Relaxed structures: TaCoSb

One point defect at a time was put into TaCoSb: Sb vacancy; Ta vacancy; Ta interstitial. The perfect cell has 24 atoms. Its lattice was held, and the atoms relaxed.

TaCoSb (F-43m), relaxed in PBE (VASP):
{"group": "F-43m", "cell": {"a": 5.967}, "sites": [["Co", "4d", 0.25, 0.25, 0.75], ["Sb", "4b", 0, 0, 0.5], ["Ta", "4a", 0, 0, 0]]}

A neutral Sb vacancy in TaCoSb (F-43m), 24-atom cell, relaxed in PBE (VASP):
{"group": "F-43m", "cell": {"a": 11.933}, "sites": [["Co", "16e", 0.1224, 0.1224, 0.6224], ["Co", "16e", 0.123, 0.123, 0.123], ["Sb", "4c", 0.25, 0.25, 0.25], ["Sb", "24f", 0, 0, 0.2496], ["Ta", "4a", 0, 0, 0], ["Ta", "4b", 0, 0, 0.5], ["Ta", "24g", 0.0188, 0.25, 0.75]]}

A neutral Ta vacancy in TaCoSb (F-43m), 24-atom cell, relaxed in PBE (VASP):
{"group": "F-43m", "cell": {"a": 11.933}, "sites": [["Co", "16e", 0.1247, 0.1247, 0.6247], ["Co", "16e", 0.132, 0.132, 0.132], ["Sb", "4c", 0.25, 0.25, 0.25], ["Sb", "4d", 0.25, 0.25, 0.75], ["Sb", "24f", 0, 0, 0.2398], ["Ta", "4b", 0, 0, 0.5], ["Ta", "24g", 0.0005, 0.25, 0.25]]}

A neutral Ta interstitial in TaCoSb (F-43m), 24-atom cell, relaxed in PBE (VASP):
25
Lattice="0 5.9666 5.9666 5.9666 0 5.9666 5.9666 5.9666 0" pbc="T T T"
Co 1.646 1.718 1.265
Ta 0.172 2.975 3.011
Ta 3.105 5.95 3
Sb 6.094 5.976 2.974
Sb 3.084 3.031 3.102
Co 4.608 4.52 4.43
Co 7.568 7.447 4.563
Sb 5.955 3.009 5.941
Sb 3.084 5.848 5.919
Ta 6.151 5.906 5.925
Ta 3.053 2.951 5.999
Ta 0.172 5.939 5.975
Sb 9.102 5.971 5.994
Sb 6.088 8.965 5.951
Co 7.604 4.504 7.487
Co 10.524 7.41 7.506
Ta 4.531 7.452 7.465
Co 7.568 10.353 7.47
Sb 9.102 8.923 8.945
Sb 6.115 5.943 8.973
Ta 6.151 8.991 9.011
Ta 8.961 11.853 9.03
Co 7.604 7.429 10.412
Co 10.597 10.467 10.416
Ta 9.036 9.059 11.824
